Relaxed structures: Sc4C2SbAs

In Sc4C2SbAs, every Sc atom was replaced by Ti, Y or Lu. Each began in the structure of Sc4C2SbAs, and the atoms and the lattice relaxed within its symmetry.

Sc4C2SbAs (P-6m2), relaxed in r2SCAN (our DFT code):
{"group": "P-6m2", "cell": {"a": 3.419, "c": 13.584}, "sites": [["As", "1b", 0, 0, 0.5], ["C", "2h", "1/3", "2/3", 0.261], ["Sb", "1e", "2/3", "1/3", 0], ["Sc", "2g", 0, 0, 0.1762], ["Sc", "2i", "2/3", "1/3", 0.3548]]}

Sc4C2SbAs (P-6m2), relaxed in PBEsol (our DFT code):
{"group": "P-6m2", "cell": {"a": 3.363, "c": 13.609}, "sites": [["As", "1b", 0, 0, 0.5], ["C", "2h", "1/3", "2/3", 0.2605], ["Sb", "1e", "2/3", "1/3", 0], ["Sc", "2g", 0, 0, 0.1755], ["Sc", "2i", "2/3", "1/3", 0.3527]]}

Sc4C2SbAs (P-6m2), relaxed in BLYP (Quantum ESPRESSO):
{"group": "P-6m2", "cell": {"a": 3.466, "c": 13.813}, "sites": [["As", "1b", 0, 0, 0.5], ["C", "2h", "1/3", "2/3", 0.2612], ["Sb", "1e", "2/3", "1/3", 0], ["Sc", "2g", 0, 0, 0.1779], ["Sc", "2i", "2/3", "1/3", 0.3542]]}

Sc4C2SbAs (P-6m2), relaxed in MS-PBEl (VASP):
{"group": "P-6m2", "cell": {"a": 3.426, "c": 13.717}, "sites": [["As", "1b", 0, 0, 0.5], ["C", "2h", "1/3", "2/3", 0.2606], ["Sb", "1e", "2/3", "1/3", 0], ["Sc", "2g", 0, 0, 0.1749], ["Sc", "2i", "2/3", "1/3", 0.3534]]}

Sc4C2SbAs (P-6m2), relaxed in optB88-vdW (CP2K):
{"group": "P-6m2", "cell": {"a": 3.415, "c": 13.67}, "sites": [["As", "1b", 0, 0, 0.5], ["C", "2h", "1/3", "2/3", 0.2606], ["Sb", "1e", "2/3", "1/3", 0], ["Sc", "2g", 0, 0, 0.1763], ["Sc", "2i", "2/3", "1/3", 0.353]]}

Ti4C2SbAs (P-6m2), relaxed in PBEsol (our DFT code):
{"group": "P-6m2", "cell": {"a": 3.182, "c": 12.511}, "sites": [["As", "1b", 0, 0, 0.5], ["C", "2h", "1/3", "2/3", 0.263], ["Sb", "1e", "2/3", "1/3", 0], ["Ti", "2g", 0, 0, 0.176], ["Ti", "2i", "2/3", "1/3", 0.3532]]}

Ti4C2SbAs (P-6m2), relaxed in MS-PBEl (VASP):
{"group": "P-6m2", "cell": {"a": 3.216, "c": 12.583}, "sites": [["As", "1b", 0, 0, 0.5], ["C", "2h", "1/3", "2/3", 0.2634], ["Sb", "1e", "2/3", "1/3", 0], ["Ti", "2g", 0, 0, 0.1757], ["Ti", "2i", "2/3", "1/3", 0.3542]]}

Ti4C2SbAs (P-6m2), relaxed in optB88-vdW (CP2K):
{"group": "P-6m2", "cell": {"a": 3.236, "c": 12.632}, "sites": [["As", "1b", 0, 0, 0.5], ["C", "2h", "1/3", "2/3", 0.2632], ["Sb", "1e", "2/3", "1/3", 0], ["Ti", "2g", 0, 0, 0.1777], ["Ti", "2i", "2/3", "1/3", 0.3531]]}

Y4C2SbAs (P-6m2), relaxed in PBEsol (our DFT code):
{"group": "P-6m2", "cell": {"a": 3.633, "c": 14.388}, "sites": [["As", "1b", 0, 0, 0.5], ["C", "2h", "1/3", "2/3", 0.2601], ["Sb", "1e", "2/3", "1/3", 0], ["Y", "2g", 0, 0, 0.1711], ["Y", "2i", "2/3", "1/3", 0.3568]]}

Y4C2SbAs (P-6m2), relaxed in BLYP (Quantum ESPRESSO):
{"group": "P-6m2", "cell": {"a": 3.748, "c": 14.623}, "sites": [["As", "1b", 0, 0, 0.5], ["C", "2h", "1/3", "2/3", 0.2607], ["Sb", "1e", "2/3", "1/3", 0], ["Y", "2g", 0, 0, 0.1736], ["Y", "2i", "2/3", "1/3", 0.3585]]}

Y4C2SbAs (P-6m2), relaxed in MS-PBEl (VASP):
{"group": "P-6m2", "cell": {"a": 3.688, "c": 14.523}, "sites": [["As", "1b", 0, 0, 0.5], ["C", "2h", "1/3", "2/3", 0.2601], ["Sb", "1e", "2/3", "1/3", 0], ["Y", "2g", 0, 0, 0.1718], ["Y", "2i", "2/3", "1/3", 0.3572]]}

Y4C2SbAs (P-6m2), relaxed in optB88-vdW (CP2K):
{"group": "P-6m2", "cell": {"a": 3.686, "c": 14.474}, "sites": [["As", "1b", 0, 0, 0.5], ["C", "2h", "1/3", "2/3", 0.2604], ["Sb", "1e", "2/3", "1/3", 0], ["Y", "2g", 0, 0, 0.1725], ["Y", "2i", "2/3", "1/3", 0.3576]]}

Lu4C2SbAs (P-6m2), relaxed in PBEsol (our DFT code):
{"group": "P-6m2", "cell": {"a": 3.52, "c": 13.992}, "sites": [["As", "1b", 0, 0, 0.5], ["C", "2h", "1/3", "2/3", 0.2606], ["Lu", "2g", 0, 0, 0.1726], ["Lu", "2i", "2/3", "1/3", 0.3556], ["Sb", "1e", "2/3", "1/3", 0]]}

Lu4C2SbAs (P-6m2), relaxed in MS-PBEl (VASP):
{"group": "P-6m2", "cell": {"a": 3.565, "c": 14.067}, "sites": [["As", "1b", 0, 0, 0.5], ["C", "2h", "1/3", "2/3", 0.2612], ["Lu", "2g", 0, 0, 0.1728], ["Lu", "2i", "2/3", "1/3", 0.3571], ["Sb", "1e", "2/3", "1/3", 0]]}

Ti4C2SbAs (P-6m2), held on the lattice of Sc4C2SbAs, relaxed in r2SCAN (our DFT code):
{"group": "P-6m2", "cell": {"a": 3.419, "c": 13.585}, "sites": [["As", "1b", 0, 0, 0.5], ["C", "2h", "1/3", "2/3", 0.2726], ["Sb", "1e", "2/3", "1/3", 0], ["Ti", "2g", 0, 0, 0.1986], ["Ti", "2i", "2/3", "1/3", 0.3598]]}

Ti4C2SbAs (P-6m2), held on the lattice of Sc4C2SbAs, relaxed in PBEsol (our DFT code):
{"group": "P-6m2", "cell": {"a": 3.363, "c": 13.609}, "sites": [["As", "1b", 0, 0, 0.5], ["C", "2h", "1/3", "2/3", 0.2717], ["Sb", "1e", "2/3", "1/3", 0], ["Ti", "2g", 0, 0, 0.1965], ["Ti", "2i", "2/3", "1/3", 0.3568]]}

Ti4C2SbAs (P-6m2), held on the lattice of Sc4C2SbAs, relaxed in MS-PBEl (VASP):
{"group": "P-6m2", "cell": {"a": 3.426, "c": 13.711}, "sites": [["As", "1b", 0, 0, 0.5], ["C", "2h", "1/3", "2/3", 0.2729], ["Sb", "1e", "2/3", "1/3", 0], ["Ti", "2g", 0, 0, 0.1981], ["Ti", "2i", "2/3", "1/3", 0.3593]]}

Ti4C2SbAs (P-6m2), held on the lattice of Sc4C2SbAs, relaxed in optB88-vdW (CP2K):
{"group": "P-6m2", "cell": {"a": 3.415, "c": 13.673}, "sites": [["As", "1b", 0, 0, 0.5], ["C", "2h", "1/3", "2/3", 0.2719], ["Sb", "1e", "2/3", "1/3", 0], ["Ti", "2g", 0, 0, 0.1983], ["Ti", "2i", "2/3", "1/3", 0.3573]]}
